Relaxed structures: PtNiSi

One point defect at a time was put into PtNiSi: Si vacancy (next to 3 Ni and 4 Pt); Ni vacancy (13-fold site). The perfect cell has 24 atoms. Its lattice was held, and the atoms relaxed.

A neutral Si vacancy (next to 3 Ni and 4 Pt) in PtNiSi (P3m1), 24-atom cell, relaxed in PBE:
23
Lattice="-3.8952 0 -6.2804 3.8952 0 -6.2804 3.8952 -6.7467 0" pbc="T T T"
Si 3.905 -6.741 -11.61
Si 1.948 -3.377 -11.639
Pt 3.965 -4.542 -9.005
Pt 1.948 -1.03 -8.986
Si 1.948 -5.597 -8.223
Si 0.022 -2.259 -8.2
Si 3.873 -2.259 -8.2
Ni 1.948 -3.377 -7.573
Ni -0.021 -0.004 -7.574
Ni 0.007 -4.489 -6.202
Ni 3.888 -4.489 -6.202
Ni -1.948 -1.132 -6.168
Ni 1.948 -1.139 -6.217
Si 3.886 -6.741 -5.329
Si 1.948 -3.385 -5.297
Pt 1.948 -5.629 -4.477
Pt 5.843 -5.624 -4.538
Pt -0.008 -2.247 -4.496
Pt 3.903 -2.247 -4.496
Pt 1.948 -1.121 -2.793
Pt 3.825 -4.542 -2.725
Ni 1.948 -3.362 -1.318
Ni 0.021 -0.004 -1.294

A neutral Ni vacancy (13-fold site) in PtNiSi (P3m1), 24-atom cell, relaxed in PBE:
23
Lattice="-3.8952 0 -6.2804 3.8952 0 -6.2804 3.8952 -6.7467 0" pbc="T T T"
Si 3.895 -6.721 -11.595
Si 1.971 -3.39 -11.598
Pt 3.895 -4.505 -9.103
Pt 1.93 -1.126 -9.059
Si 1.945 -5.618 -8.164
Si 5.845 -5.618 -8.164
Si 3.895 -2.249 -8.192
Si 0 -2.252 -8.134
Ni 3.895 -6.733 -7.598
Ni 1.98 -3.364 -7.579
Ni 3.895 -4.494 -6.196
Ni -1.951 -1.127 -6.188
Ni 1.951 -1.127 -6.188
Si 3.895 -6.745 -5.361
Si 1.924 -3.39 -5.317
Pt 1.973 -5.631 -4.495
Pt 5.818 -5.631 -4.495
Pt 3.895 -2.259 -4.514
Pt 0 -2.227 -4.499
Pt 1.965 -1.126 -2.779
Pt 3.895 -4.485 -2.721
Ni 1.915 -3.364 -1.299
Ni 0 -0.028 -1.302
